Relaxed structures: Hf2Ni2Sn

A uniaxial stress strained Hf2Ni2Sn along [001]. Positive strain is tensile. Indices refer to the conventional cell of the ordered crystal (P4/mbm). The atoms and the rest of the lattice relaxed, so that the only stress is the imposed one.

Hf2Ni2Sn (P4/mbm), -1% uniaxial strain along [001], relaxed in PBE (VASP):
{"group": "P4/mbm", "cell": {"a": 7.106, "c": 3.354}, "sites": [["Hf", "4h", 0.1661, 0.3339, 0.5], ["Ni", "4g", 0.1257, 0.6257, 0], ["Sn", "2a", 0, 0, 0]]}

Hf2Ni2Sn (P4/mbm), -0.5% uniaxial strain along [001], relaxed in PBE (VASP):
{"group": "P4/mbm", "cell": {"a": 7.094, "c": 3.371}, "sites": [["Hf", "4h", 0.1661, 0.3339, 0.5], ["Ni", "4g", 0.1257, 0.6257, 0], ["Sn", "2a", 0, 0, 0]]}

Hf2Ni2Sn (P4/mbm), +0.5% uniaxial strain along [001], relaxed in PBE (VASP):
{"group": "P4/mbm", "cell": {"a": 7.069, "c": 3.405}, "sites": [["Hf", "4h", 0.1659, 0.3341, 0.5], ["Ni", "4g", 0.1258, 0.6258, 0], ["Sn", "2a", 0, 0, 0]]}

Hf2Ni2Sn (P4/mbm), +1% uniaxial strain along [001], relaxed in PBE (VASP):
{"group": "P4/mbm", "cell": {"a": 7.057, "c": 3.422}, "sites": [["Hf", "4h", 0.1658, 0.3342, 0.5], ["Ni", "4g", 0.1259, 0.6259, 0], ["Sn", "2a", 0, 0, 0]]}

Hf2Ni2Sn (P4/mbm), +1% uniaxial strain along [001], other dimensions held, relaxed in PBE (VASP):
{"group": "P4/mbm", "cell": {"a": 7.081, "c": 3.422}, "sites": [["Hf", "4h", 0.1657, 0.3343, 0.5], ["Ni", "4g", 0.1258, 0.6258, 0], ["Sn", "2a", 0, 0, 0]]}
